Relaxed structures: Al7P2As5

In Al7P2As5, one As atom in 15 (site 4 of 5) was replaced by S, Ge or Sn. All runs used one cell of 42 atoms, in which the atoms and the lattice relaxed.

S substituting for As (site 4 of 5) in Al7P2As5 (R3m), 1 in 15, spin-polarized, relaxed in r2SCAN:
42
Lattice="0 -6.8596 0.0333 5.9531 -3.4298 0.0166 0 -2.3964 22.6712" pbc="T T T"
Al 3.969 -6.852 0.038
Al 1.997 -3.406 0.031
Al 5.941 -10.265 0.064
As 5.944 -10.286 2.535
As 3.969 -6.865 2.505
As 1.993 -3.426 2.501
Al 3.969 -9.137 3.342
Al 1.985 -5.718 3.317
Al 5.952 -5.718 3.317
S 3.969 -9.181 5.785
As 1.992 -5.751 5.756
As 5.946 -5.751 5.756
Al 1.974 -8.037 6.615
Al 0.011 -4.608 6.599
Al 3.969 -4.615 6.618
P 2 -8.063 8.957
P 5.938 -8.063 8.957
P 3.969 -4.613 8.956
Al 0.002 -6.911 9.701
Al 3.969 -6.913 9.708
Al 1.982 -3.481 9.685
As 0.005 -6.942 12.15
As 1.979 -3.512 12.133
As 3.969 -6.937 12.154
Al 3.969 -9.227 13.001
Al 1.985 -5.795 12.997
Al 0 -2.365 12.981
P 3.969 -9.226 15.376
P 1.985 -5.796 15.368
P 0 -2.366 15.351
Al 1.985 -8.082 16.12
Al 5.952 -8.082 16.12
Al 3.969 -4.65 16.105
As 1.985 -8.092 18.579
As 5.952 -8.092 18.579
As 3.969 -4.661 18.566
Al 0.002 -6.946 19.413
Al 3.969 -6.947 19.411
Al 1.982 -3.516 19.396
As 3.969 -6.957 21.872
As 0.008 -6.95 21.876
As 1.977 -3.52 21.859

S substituting for As (site 4 of 5) in Al7P2As5 (R3m), 1 in 15, spin-polarized, relaxed in PBE:
42
Lattice="0 -6.9183 0.0348 5.9995 -3.4592 0.0174 0 -2.4209 22.8635" pbc="T T T"
Al 4 -6.911 0.038
Al 2.012 -3.436 0.031
Al 5.987 -10.354 0.065
As 4 -6.926 2.526
As 2.009 -3.457 2.522
As 5.99 -10.375 2.557
Al 4 -9.216 3.383
Al 2.001 -5.767 3.351
Al 5.998 -5.767 3.351
S 4 -9.263 5.842
As 2.005 -5.804 5.813
As 5.994 -5.804 5.813
Al 1.998 -8.112 6.679
Al 0.001 -4.653 6.662
Al 4 -4.649 6.678
P 2.015 -8.133 9.041
P 5.984 -8.133 9.041
P 4 -4.653 9.036
Al 0.004 -6.971 9.786
Al 4 -6.97 9.792
Al 1.996 -3.512 9.769
As 1.995 -3.545 12.238
As 0.005 -7.004 12.256
As 4 -6.999 12.26
Al 4 -9.307 13.118
Al 2 -5.846 13.113
Al 0 -2.386 13.095
P 4 -9.307 15.506
P 2 -5.847 15.496
P 0 -2.388 15.479
Al 2.001 -8.152 16.249
Al 5.999 -8.152 16.249
Al 4 -4.691 16.233
As 2 -8.165 18.729
As -0.001 -4.706 18.712
As 4 -4.705 18.715
Al 0.002 -7.009 19.573
Al 4 -7.009 19.57
Al 1.998 -3.549 19.555
As 1.992 -3.555 22.04
As 0.008 -7.014 22.057
As 4 -7.022 22.053

Ge substituting for As (site 4 of 5) in Al7P2As5 (R3m), 1 in 15, spin-polarized, relaxed in r2SCAN:
42
Lattice="0 -6.8785 -0.0021 5.9567 -3.4392 -0.001 0 -2.2859 22.8007" pbc="T T T"
As 0.007 -6.883 2.431
As 3.971 -6.872 2.432
As 1.979 -3.444 2.432
Al 3.971 -9.174 3.279
Al 1.985 -5.733 3.29
Al 0 -2.293 3.291
Ge 3.971 -9.166 5.715
As 1.987 -5.729 5.762
As 5.956 -5.729 5.762
Al 2.003 -8.034 6.649
Al 5.939 -8.034 6.649
Al 3.971 -4.564 6.649
P 1.977 -8.015 9.027
P 0.008 -4.576 9.028
P 3.971 -4.589 9.027
Al 5.952 -10.31 9.767
Al 3.971 -6.879 9.766
Al 1.99 -3.431 9.769
As 5.955 -10.312 12.226
As 3.971 -6.875 12.226
As 1.987 -3.434 12.228
Al 3.971 -9.166 13.07
Al 1.985 -5.728 13.066
Al 0 -2.288 13.068
P 3.971 -9.166 15.445
P 1.985 -5.728 15.443
P 0 -2.288 15.444
Al 1.985 -8.02 16.188
Al 0.001 -4.581 16.189
Al 3.971 -4.582 16.186
As 1.985 -8.02 18.646
As 0 -4.58 18.647
As 3.971 -4.581 18.643
Al 5.955 -10.313 19.484
Al 3.971 -6.872 19.485
Al 1.987 -3.435 19.486
As 5.952 -10.315 21.938
As 3.971 -6.868 21.939
As 1.991 -3.437 21.94
Al 3.971 -9.159 22.78
Al 1.979 -5.731 22.781
Al 0.007 -2.292 22.782

Ge substituting for As (site 4 of 5) in Al7P2As5 (R3m), 1 in 15, spin-polarized, relaxed in PBE:
42
Lattice="0 -6.9321 -0.0022 6.003 -3.4661 -0.0011 0 -2.3032 22.9769" pbc="T T T"
As 0.006 -6.936 2.453
As 4.002 -6.926 2.454
As 1.995 -3.47 2.454
Al 4.002 -9.245 3.309
Al 2.001 -5.777 3.322
Al 0 -2.311 3.323
Ge 4.002 -9.237 5.767
As 2.002 -5.773 5.816
As 6.002 -5.773 5.816
Al 2.019 -8.096 6.708
Al 5.985 -8.096 6.708
Al 4.002 -4.599 6.708
P 1.992 -8.077 9.1
P 0.009 -4.611 9.101
P 4.002 -4.625 9.101
Al 5.998 -10.39 9.839
Al 4.002 -6.933 9.838
Al 2.006 -3.458 9.841
As 6.001 -10.392 12.319
As 4.002 -6.929 12.32
As 2.003 -3.46 12.322
Al 4.002 -9.238 13.173
Al 2.001 -5.772 13.169
Al 0 -2.306 13.17
P 4.002 -9.237 15.562
P 2.001 -5.772 15.559
P 0 -2.306 15.56
Al 2 -8.082 16.303
Al 0.001 -4.616 16.304
Al 4.002 -4.617 16.301
As 2.001 -8.082 18.782
As 0 -4.615 18.783
As 4.002 -4.616 18.779
Al 6.002 -10.393 19.629
Al 4.002 -6.925 19.631
Al 2.002 -3.461 19.632
As 5.997 -10.395 22.105
As 4.002 -6.92 22.106
As 2.007 -3.463 22.107
Al 4.002 -9.229 22.957
Al 1.993 -5.775 22.957
Al 0.008 -2.309 22.958

Sn substituting for As (site 4 of 5) in Al7P2As5 (R3m), 1 in 15, spin-polarized, relaxed in r2SCAN:
42
Lattice="0 -6.8866 -0.0006 5.9841 -3.4433 -0.0003 0 -2.2936 22.9291" pbc="T T T"
As 0.029 -6.908 2.393
As 3.989 -6.862 2.394
As 1.966 -3.465 2.393
Al 3.989 -9.196 3.135
Al 1.996 -5.746 3.281
Al 5.983 -5.746 3.281
Sn 3.989 -9.15 5.722
As 2.009 -5.738 5.786
As 5.969 -5.738 5.786
Al 1.896 -8.001 6.757
Al 3.989 -4.7 6.771
Al 0.099 -4.558 6.757
P 1.972 -8.013 9.13
P 0.023 -4.569 9.131
P 3.989 -4.598 9.136
Al 5.98 -10.314 9.876
Al 3.989 -6.89 9.867
Al 1.999 -3.428 9.876
As 5.977 -10.319 12.331
As 3.989 -6.885 12.325
As 2.002 -3.432 12.332
Al 3.989 -9.175 13.179
Al 1.994 -5.735 13.163
Al 0 -2.291 13.163
P 3.989 -9.176 15.55
P 1.994 -5.736 15.538
P 0.001 -2.292 15.538
Al 1.993 -8.032 16.286
Al 0.002 -4.588 16.286
Al 3.989 -4.591 16.279
As 1.994 -8.032 18.744
As 0.001 -4.589 18.745
As 3.989 -4.59 18.732
Al 5.98 -10.333 19.575
Al 3.989 -6.884 19.576
Al 1.999 -3.447 19.576
As 5.971 -10.339 22.03
As 3.989 -6.874 22.032
As 2.008 -3.453 22.03
Al 3.989 -9.165 22.866
Al 1.975 -5.754 22.866
Al 0.02 -2.311 22.866

Sn substituting for As (site 4 of 5) in Al7P2As5 (R3m), 1 in 15, spin-polarized, relaxed in PBE:
42
Lattice="0 -6.9501 -0.0009 6.0217 -3.4751 -0.0004 0 -2.3138 23.1015" pbc="T T T"
As 0.028 -6.967 2.414
As 4.014 -6.92 2.415
As 1.979 -3.492 2.414
Al 4.014 -9.27 3.164
Al 2.007 -5.793 3.313
Al 0 -2.317 3.313
Sn 4.014 -9.26 5.77
As 2.011 -5.79 5.839
As 6.018 -5.79 5.839
Al 1.922 -8.063 6.818
Al 4.014 -4.731 6.821
Al 0.085 -4.588 6.819
P 1.987 -8.094 9.204
P 4.014 -4.651 9.205
P 0.02 -4.619 9.205
Al 6.015 -10.417 9.943
Al 4.014 -6.956 9.941
Al 2.014 -3.467 9.944
As 6.015 -10.419 12.421
As 4.014 -6.954 12.42
As 2.014 -3.469 12.422
Al 4.014 -9.263 13.28
Al 2.007 -5.79 13.262
Al 0.001 -2.315 13.263
P 4.014 -9.263 15.664
P 2.006 -5.79 15.652
P 0.001 -2.315 15.652
Al 2.006 -8.106 16.398
Al 0.002 -4.631 16.399
Al 4.014 -4.633 16.39
As 2.007 -8.106 18.878
As 0.001 -4.631 18.878
As 4.014 -4.632 18.865
Al 6.017 -10.425 19.717
Al 4.014 -6.944 19.718
Al 2.012 -3.475 19.718
As 6.007 -10.432 22.194
As 4.014 -6.933 22.195
As 2.022 -3.481 22.195
Al 4.014 -9.242 23.039
Al 1.987 -5.802 23.039
Al 0.021 -2.327 23.039
